Relaxed structures: In5AlP2As4

The amount of Ti in In5AlP2As4 was varied, by putting it in place of one In atom (site 2 of 5) in cells of 48 and 12 atoms. In each cell the atoms and the lattice relaxed.

Ti substituting for In (site 2 of 5) in In5AlP2As4 (P3m1), 5% Ti, spin-polarized, relaxed in r2SCAN:
{"group": "P3m1", "cell": {"a": 8.396, "c": 20.805}, "sites": [["Al", "1c", "2/3", "1/3", 0.8287], ["Al", "3d", 0.1666, 0.3332, 0.8287], ["As", "1a", 0, 0, 0.1129], ["As", "1a", 0, 0, 0.4639], ["As", "1c", "2/3", "1/3", 0.2905], ["As", "1c", "2/3", "1/3", 0.9465], ["As", "3d", 0.0008, 0.5004, 0.1188], ["As", "3d", 0.1607, 0.3214, 0.9473], ["As", "3d", 0.1662, 0.3324, 0.2907], ["As", "3d", 0.5001, 0.0003, 0.4631], ["In", "1a", 0, 0, 0.3373], ["In", "1a", 0, 0, 0.6728], ["In", "1c", "2/3", "1/3", 0.1637], ["In", "1c", "2/3", "1/3", 0.5093], ["In", "3d", 0.0003, 0.5001, 0.6733], ["In", "3d", 0.0014, 0.5007, 0.992], ["In", "3d", 0.1651, 0.3302, 0.1639], ["In", "3d", 0.167, 0.334, 0.5091], ["In", "3d", 0.5001, 0.0001, 0.3362], ["P", "1a", 0, 0, 0.7965], ["P", "1c", "2/3", "1/3", 0.6325], ["P", "3d", 0.0002, 0.5001, 0.7974], ["P", "3d", 0.1668, 0.3337, 0.6322], ["Ti", "1a", 0, 0, 0.9912]]}

Ti substituting for In (site 2 of 5) in In5AlP2As4 (P3m1), 5% Ti, spin-polarized, relaxed in PBEsol:
{"group": "P3m1", "cell": {"a": 8.368, "c": 20.733}, "sites": [["Al", "1c", "2/3", "1/3", 0.8277], ["Al", "3d", 0.1663, 0.3325, 0.8279], ["As", "1a", 0, 0, 0.1113], ["As", "1a", 0, 0, 0.4645], ["As", "1c", "2/3", "1/3", 0.2908], ["As", "1c", "2/3", "1/3", 0.9458], ["As", "3d", 0.0004, 0.5002, 0.1187], ["As", "3d", 0.1596, 0.3192, 0.9473], ["As", "3d", 0.1659, 0.3318, 0.2907], ["As", "3d", 0.5001, 0.0003, 0.4632], ["In", "1a", 0, 0, 0.338], ["In", "1a", 0, 0, 0.6726], ["In", "1c", "2/3", "1/3", 0.1641], ["In", "1c", "2/3", "1/3", 0.5096], ["In", "3d", 0.0004, 0.5002, 0.6734], ["In", "3d", 0.0005, 0.5002, 0.9921], ["In", "3d", 0.1653, 0.3306, 0.1639], ["In", "3d", 0.1672, 0.3343, 0.5095], ["In", "3d", 0.5, 0, 0.3363], ["P", "1a", 0, 0, 0.7963], ["P", "1c", "2/3", "1/3", 0.633], ["P", "3d", 0.0003, 0.5001, 0.7976], ["P", "3d", 0.1669, 0.3339, 0.6325], ["Ti", "1a", 0, 0, 0.991]]}

Ti substituting for In (site 2 of 5) in In5AlP2As4 (P3m1), 5% Ti, spin-polarized, relaxed in r2SCAN+D3(BJ):
{"group": "P3m1", "cell": {"a": 8.355, "c": 20.715}, "sites": [["Al", "1c", "2/3", "1/3", 0.8286], ["Al", "3d", 0.1666, 0.3333, 0.8286], ["As", "1a", 0, 0, 0.1128], ["As", "1a", 0, 0, 0.4639], ["As", "1c", "2/3", "1/3", 0.2904], ["As", "1c", "2/3", "1/3", 0.9465], ["As", "3d", 0.0009, 0.5005, 0.1187], ["As", "3d", 0.1607, 0.3215, 0.9471], ["As", "3d", 0.1662, 0.3324, 0.2907], ["As", "3d", 0.5002, 0.0003, 0.463], ["In", "1a", 0, 0, 0.3374], ["In", "1a", 0, 0, 0.6729], ["In", "1c", "2/3", "1/3", 0.1636], ["In", "1c", "2/3", "1/3", 0.5094], ["In", "3d", 0.0002, 0.5001, 0.6735], ["In", "3d", 0.0015, 0.5008, 0.992], ["In", "3d", 0.1651, 0.3301, 0.1639], ["In", "3d", 0.167, 0.334, 0.5092], ["In", "3d", 0.5001, 0.0002, 0.3363], ["P", "1a", 0, 0, 0.7966], ["P", "1c", "2/3", "1/3", 0.6326], ["P", "3d", 0.0001, 0.5001, 0.7975], ["P", "3d", 0.1669, 0.3337, 0.6322], ["Ti", "1a", 0, 0, 0.9912]]}

Ti substituting for In (site 2 of 5) in In5AlP2As4 (P3m1), 20% Ti, spin-polarized, relaxed in r2SCAN:
12
Lattice="4.1708 0 0 -2.0854 3.6121 0 0 0 20.7106" pbc="T T T"
As 2.085 1.204 2.292
In 0 0 3.339
As 0 0 5.982
In 2.085 1.204 6.953
As 2.085 1.204 9.59
In 0 0 10.558
P 0 0 13.121
In 2.085 1.204 13.982
P 2.085 1.204 16.567
Al 0 0 17.234
As 0 0 19.697
Ti 2.085 1.204 20.504

Ti substituting for In (site 2 of 5) in In5AlP2As4 (P3m1), 20% Ti, spin-polarized, relaxed in PBEsol:
12
Lattice="4.1496 0 0 -2.0748 3.5937 0 0 0 20.6125" pbc="T T T"
As 2.075 1.198 2.253
In 0 0 3.315
As 0 0 5.946
In 2.075 1.198 6.923
As 2.075 1.198 9.547
In 0 0 10.519
P 0 0 13.066
In 2.075 1.198 13.923
P 2.075 1.198 16.496
Al 0 0 17.153
As 0 0 19.618
Ti 2.075 1.198 20.394

Ti substituting for In (site 2 of 5) in In5AlP2As4 (P3m1), 20% Ti, spin-polarized, relaxed in r2SCAN+D3(BJ):
12
Lattice="4.1495 0 0 -2.0747 3.5936 0 0 0 20.6213" pbc="T T T"
As 2.075 1.198 2.28
In 0 0 3.325
As 0 0 5.954
In 2.075 1.198 6.924
As 2.075 1.198 9.548
In 0 0 10.516
P 0 0 13.065
In 2.075 1.198 13.925
P 2.075 1.198 16.498
Al 0 0 17.158
As 0 0 19.609
Ti 2.075 1.198 20.413
